Relaxed structures: Sc2ZnGeO5

In Sc2ZnGeO5, every Zn atom was replaced by Mg, Cu, Cd or Sn. Each began in the structure of Sc2ZnGeO5, and the atoms and the lattice relaxed within its symmetry.

Sc2ZnGeO5 (P3m1), unstable to distortion according to a learned potential, relaxed in rev-vdW-DF2 (VASP):
{"group": "P3m1", "cell": {"a": 3.209, "c": 12.425}, "sites": [["Ge", "1c", "2/3", "1/3", 0.9003], ["O", "1a", 0, 0, 0.3822], ["O", "1a", 0, 0, 0.781], ["O", "1b", "1/3", "2/3", 0.0185], ["O", "1c", "2/3", "1/3", 0.2078], ["O", "1c", "2/3", "1/3", 0.6078], ["Sc", "1b", "1/3", "2/3", 0.3217], ["Sc", "1b", "1/3", "2/3", 0.6684], ["Zn", "1a", 0, 0, 0.1123]]}

Sc2MgGeO5 (P3m1), unstable to distortion according to a learned potential, relaxed in rev-vdW-DF2 (VASP):
{"group": "P3m1", "cell": {"a": 3.193, "c": 12.47}, "sites": [["Ge", "1c", "2/3", "1/3", 0.9], ["Mg", "1a", 0, 0, 0.1122], ["O", "1a", 0, 0, 0.3827], ["O", "1a", 0, 0, 0.7807], ["O", "1b", "1/3", "2/3", 0.0214], ["O", "1c", "2/3", "1/3", 0.206], ["O", "1c", "2/3", "1/3", 0.607], ["Sc", "1b", "1/3", "2/3", 0.322], ["Sc", "1b", "1/3", "2/3", 0.6681]]}

Sc2CuGeO5 (P3m1), spin-polarized, unstable to distortion according to a learned potential, relaxed in rev-vdW-DF2 (VASP):
{"group": "P3m1", "cell": {"a": 3.218, "c": 12.124}, "sites": [["Cu", "1a", 0, 0, 0.1175], ["Ge", "1c", "2/3", "1/3", 0.9084], ["O", "1a", 0, 0, 0.3812], ["O", "1a", 0, 0, 0.788], ["O", "1b", "1/3", "2/3", 0.0018], ["O", "1c", "2/3", "1/3", 0.2036], ["O", "1c", "2/3", "1/3", 0.611], ["Sc", "1b", "1/3", "2/3", 0.3176], ["Sc", "1b", "1/3", "2/3", 0.6709]]}

Sc2CdGeO5 (P3m1), unstable to distortion according to a learned potential, relaxed in rev-vdW-DF2 (VASP):
{"group": "P3m1", "cell": {"a": 3.261, "c": 12.771}, "sites": [["Cd", "1a", 0, 0, 0.112], ["Ge", "1c", "2/3", "1/3", 0.8906], ["O", "1a", 0, 0, 0.3886], ["O", "1a", 0, 0, 0.7755], ["O", "1b", "1/3", "2/3", 0.0004], ["O", "1c", "2/3", "1/3", 0.2233], ["O", "1c", "2/3", "1/3", 0.6102], ["Sc", "1b", "1/3", "2/3", 0.3324], ["Sc", "1b", "1/3", "2/3", 0.6669]]}

Sc2SnGeO5 (P3m1), unstable to distortion according to a learned potential, relaxed in rev-vdW-DF2 (VASP):
{"group": "P3m1", "cell": {"a": 3.273, "c": 13.223}, "sites": [["Ge", "1c", "2/3", "1/3", 0.8798], ["O", "1a", 0, 0, 0.3969], ["O", "1a", 0, 0, 0.7703], ["O", "1b", "1/3", "2/3", 0.985], ["O", "1c", "2/3", "1/3", 0.2379], ["O", "1c", "2/3", "1/3", 0.611], ["Sc", "1b", "1/3", "2/3", 0.343], ["Sc", "1b", "1/3", "2/3", 0.6649], ["Sn", "1a", 0, 0, 0.1112]]}

Sc2CdGeO5 (P3m1), held on the lattice of Sc2ZnGeO5, relaxed in r2SCAN+rVV10 (VASP):
{"group": "P3m1", "cell": {"a": 3.197, "c": 12.275}, "sites": [["Cd", "1a", 0, 0, 0.1153], ["Ge", "1c", "2/3", "1/3", 0.8873], ["O", "1a", 0, 0, 0.4022], ["O", "1a", 0, 0, 0.7689], ["O", "1b", "1/3", "2/3", 0.0007], ["O", "1c", "2/3", "1/3", 0.2296], ["O", "1c", "2/3", "1/3", 0.5964], ["Sc", "1b", "1/3", "2/3", 0.3423], ["Sc", "1b", "1/3", "2/3", 0.6572]]}

Sc2CdGeO5 (P3m1), held on the lattice of Sc2ZnGeO5, relaxed in rev-vdW-DF2 (VASP):
{"group": "P3m1", "cell": {"a": 3.208, "c": 12.425}, "sites": [["Cd", "1a", 0, 0, 0.1152], ["Ge", "1c", "2/3", "1/3", 0.8875], ["O", "1a", 0, 0, 0.4004], ["O", "1a", 0, 0, 0.7693], ["O", "1b", "1/3", "2/3", 0.0002], ["O", "1c", "2/3", "1/3", 0.2296], ["O", "1c", "2/3", "1/3", 0.5984], ["Sc", "1b", "1/3", "2/3", 0.341], ["Sc", "1b", "1/3", "2/3", 0.6585]]}
